Relaxed structures: Y2TaNbO8

One point defect at a time was put into Y2TaNbO8: O vacancy (site 1 of 4); Y vacancy (site 1 of 2); H interstitial. The perfect cell has 24 atoms. Its lattice was held, and the atoms relaxed.

A neutral Y vacancy (site 1 of 2) in Y2TaNbO8 (C2), 24-atom cell, spin-polarized, relaxed in r2SCAN (VASP):
23
Lattice="-0.1608 -5.4879 -3.8262 -0.1608 5.4879 -3.8262 7.029 0 0.0323" pbc="T T T"
O 3.285 -0.237 -5.945
O 2.924 2.323 -5.943
Nb 1.545 1.166 -5.821
Y 4.977 1.396 -5.659
O 6.616 -0.365 -5.62
O 0.059 2.271 -5.366
O 1.028 -2.462 -4.103
O 4.784 3.177 -4.13
O 1.48 0.358 -4.045
O 5.204 -5.152 -3.905
Ta -0.161 -0.946 -3.826
Y -0.161 4.06 -3.826
Ta 3.354 4.345 -3.81
O 1.504 -5.152 -3.715
O 5.227 0.358 -3.576
O 5.679 -2.462 -3.517
O 1.923 3.177 -3.49
O 6.648 2.271 -2.254
O 0.091 -0.365 -2
Y 1.731 1.396 -1.961
Nb 5.162 1.166 -1.799
O 3.423 -0.237 -1.675
O 3.783 2.323 -1.677

A neutral H interstitial in Y2TaNbO8 (C2), 24-atom cell, spin-polarized, relaxed in r2SCAN (VASP):
25
Lattice="-0.1608 -5.4879 -3.8262 -0.1608 5.4879 -3.8262 7.029 0 0.0323" pbc="T T T"
O 3.437 -0.455 -5.825
Nb 1.771 0.92 -5.676
Y 5.081 1.407 -5.708
O 6.744 -0.354 -5.583
O 0.194 2.302 -5.412
O 3.631 -3.258 -5.34
O 4.818 3.131 -4.135
O 1.191 -2.379 -4.039
O 5.194 -5.178 -3.917
O 1.628 0.206 -3.858
Y 3.383 -1.522 -3.763
Ta 6.858 -1.061 -3.796
Y -0.112 4.024 -3.783
Ta 3.375 4.29 -3.812
O 1.647 -5.301 -3.714
O 5.104 0.311 -3.654
O 2.003 3.065 -3.459
O 5.508 -2.331 -3.44
H 0.584 -2.802 -2.465
O 3.175 -3.247 -2.288
O 6.627 2.248 -2.211
O -0.019 -0.393 -1.997
Nb 5.215 1.092 -1.854
O 3.441 -0.426 -1.771
Y 1.689 1.358 -1.845

A neutral H interstitial in Y2TaNbO8 (C2), 24-atom cell, spin-polarized, relaxed in PBEsol (VASP):
25
Lattice="-0.1619 -5.4498 -3.8216 -0.1619 5.4498 -3.8216 6.9591 0 0.0372" pbc="T T T"
O 3.415 -0.448 -5.779
Nb 1.753 0.857 -5.704
Y 5.049 1.406 -5.697
O 6.71 -0.333 -5.59
O 0.229 2.283 -5.433
O 3.583 -3.224 -5.304
O 4.758 3.097 -4.154
O 1.175 -2.371 -4.027
O 5.121 -5.158 -3.884
Ta 6.778 -1.03 -3.78
O 1.602 0.206 -3.847
Y -0.119 3.972 -3.787
Ta 3.336 4.289 -3.795
O 1.595 -5.281 -3.743
Y 3.339 -1.51 -3.744
O 5.066 0.31 -3.663
O 5.44 -2.32 -3.416
O 1.972 3.054 -3.401
H 0.632 -2.781 -2.516
O 3.112 -3.233 -2.251
O 6.542 2.244 -2.205
O -0.04 -0.379 -1.981
Y 1.659 1.363 -1.855
O 3.43 -0.397 -1.782
Nb 5.146 1.065 -1.837
